Trigonal TaTiSe4 from first principles

TaTiSe4 was built from TaMoSe4 (P-3m1; itself made from MoSe2 by substitution) by replacing Mo by Ti.

Method
We optimised the atoms and lattice with plane-wave PBE+D3(BJ) in GPAW, keeping the symmetry.

Computing times, on virtual CPUs of a shared server
Method | k-points | One run
PBE+D3(BJ) (GPAW) | 11×11×1 | 2.5 min on 2 CPUs
One run is the wall time to compute the 12-atom cell from scratch, at fixed geometry with those k-points, plus any analysis of its bands, orbitals and charges, which differs between methods.

The density of states is a broadened average over interpolated bands, and can be 20% or more from the value at the Fermi level itself.

Structure
The crystal is trigonal (P-3m1). Its primitive cell in POSCAR format:
TaTiSe4
1.0
3.4373 0 0
-1.7187 2.9768 0
0 0 24.8616
Se Ti Ta
8 2 2
Direct
0.3333 0.6667 0.1941
0.6667 0.3333 0.9408
0.3333 0.6667 0.0592
0.6667 0.3333 0.8059
0.3333 0.6667 0.6883
0.6667 0.3333 0.4414
0.3333 0.6667 0.5586
0.6667 0.3333 0.3117
0.6667 0.3333 0.6235
0.3333 0.6667 0.3765
0.6667 0.3333 0.1267
0.3333 0.6667 0.8733

Properties
Property | PBE+D3(BJ)
Formation energy (eV/atom) | −0.900
Volume per atom (Å³) | 21.20
Density of states within 0.4 eV of E_F (states/eV per atom) | 0.56

It has no band gap in PBE+D3(BJ), and the states at the Fermi level are mainly Ta d, Ti d and Se p.